Computed properties of Ga3Al2N2As3 (I-4m2)

This crystal was built from Ga3Al2N2P3 (I-4m2; itself made from GaP by substitution) by replacing P by As.

Our DFT code relaxed the cell in r2SCAN, with our DFT code's soft PAW datasets, plane waves to 500 eV, Gaussian smearing of 0.1 eV. A copy was also relaxed with PBEsol (our DFT code) and the machine-learned potential PET-MAD-S 1.6.

Computing times, on virtual CPUs of a shared AMD EPYC server
Method | k-points | One run
r2SCAN (our DFT code) | 9×9×9 | 2.6 min on 1 CPU
r2SCAN (VASP) | 9×9×9 | not given
PBEsol (our DFT code) | 9×9×9 | 1.7 min on 1 CPU
mBEEF (VASP) | 9×9×9 | not given
r2SCAN+SOC (our DFT code) | 9×9×9 | 3.1 min on 2 CPUs
HSEsol (our DFT code) | 5×5×5 | 52 s on 4 CPUs
PET-MAD-S 1.6 | n/a | under 1 s on 1 CPU
One run is the wall time to compute the 10-atom cell from scratch, at fixed geometry with those k-points, plus any analysis of its bands, orbitals and charges, which differs between methods.

The hardness isn't simulated, but is estimated as 0.151 times the shear modulus, by Teter's empirical rule. In tests on known covalent crystals, that was typically within 20% of the measured hardness, and at times 50% off. It leaves out the hardening of real samples by alloying, dopants and other defects.

Property | Method and value
Formation energy (eV/atom) | r2SCAN gives −0.424, PBEsol gives −0.315, PET-MAD-S 1.6 gives −0.419
Volume per atom (Å³) | r2SCAN gives 17.23, PBEsol gives 17.17, PET-MAD-S 1.6 gives 17.30
Bulk modulus (GPa) | PBEsol gives 99, PET-MAD-S 1.6 gives 99
Vickers hardness estimate (GPa) | PBEsol gives 7.4, PET-MAD-S 1.6 gives 8.5
Shear modulus (GPa) | PBEsol gives 49, PET-MAD-S 1.6 gives 56

It has no band gap in r2SCAN.

At 0 K, r2SCAN finds no imaginary vibration at the zone centre.

data_Ga3Al2N2As3
_symmetry_space_group_name_H-M 'I-4m2'
_symmetry_Int_Tables_number 119
_cell_length_a 3.674
_cell_length_b 3.674
_cell_length_c 25.525
_cell_angle_alpha 90
_cell_angle_beta 90
_cell_angle_gamma 90
loop_
_atom_site_label
_atom_site_fract_x
_atom_site_fract_y
_atom_site_fract_z
N1 0 0.5 0.1574
Al1 0 0 0.1912
As1 0.5 0 0.0588
As2 0.5 0 0.25
Ga1 0 0 0.3815
Ga2 0 0 0